Crystal record: Cu2Ag3 (C2/m)

Cu2Ag3 was built from Au2Ag3 (C2/m) by replacing Au by Cu.

How was it computed?
Structure relaxed by r2SCAN in a DFT program. Relaxed separately: the hybrid HSE06, PBEsol and the machine-learned potential MACE-MPA-0.

Computing times, on virtual CPUs of a shared AMD EPYC server
Method | k-points | One run
r2SCAN | 11×11×8 | 88 s on 1 CPU
PBEsol | 11×11×8 | 80 s on 1 CPU
r2SCAN+D3(BJ)+SOC | 11×11×8 | 2.1 min on 2 CPUs
HSE06 | 9×9×7 | 61 s on 6 CPUs
MACE-MPA-0 | n/a | under 1 s on 1 CPU
One run is the wall time to compute the 5-atom cell from scratch, at fixed geometry with those k-points, plus any analysis of its bands, orbitals and charges, which differs between methods.

HSE06 tends to make a metal's bands too wide and its moments too large, so a GGA is often nearer to measurement. The density of states is a broadened average over interpolated bands, and can be 20% or more from the value at the Fermi level itself.

What does the calculation predict?
Property | r2SCAN | HSE06 | PBEsol | MACE-MPA-0
Formation energy (eV/atom) | 0.117 | 0.077 | 0.100 | 0.101
Volume per atom (Å³) | 15.04 | 15.52 | 14.63 | 15.74
Bulk modulus (GPa) | n/a | n/a | 133 | 96
Density of states at E_F (states/eV per atom) | 0.26 | 0.23 | 0.28 | n/a
Shear modulus (GPa) | n/a | n/a | 28 | 22
Debye temperature from elasticity (K) | n/a | n/a | 227 | 203
Highest phonon at Γ (cm⁻¹) | 185 | 172 | 193 | 164

It has no band gap in r2SCAN. It has none in HSE06 either.

What has been measured?
A sample of this composition has been made, with a cell that fits Fm-3m (Klement, 1962).

What is known of its stability?
At 0 K, r2SCAN finds no imaginary vibration at the zone centre. In r2SCAN it is unstable against its elements.

Where are the atoms?
data_Cu2Ag3
_symmetry_space_group_name_H-M 'C2/m'
_symmetry_Int_Tables_number 12
_cell_length_a 8.843
_cell_length_b 3.834
_cell_length_c 6.201
_cell_angle_alpha 90
_cell_angle_beta 134.32
_cell_angle_gamma 90
loop_
_atom_site_label
_atom_site_fract_x
_atom_site_fract_y
_atom_site_fract_z
Ag1 0 0 0
Ag2 0.1965 0 0.6051
Cu1 0.393 0 0.1935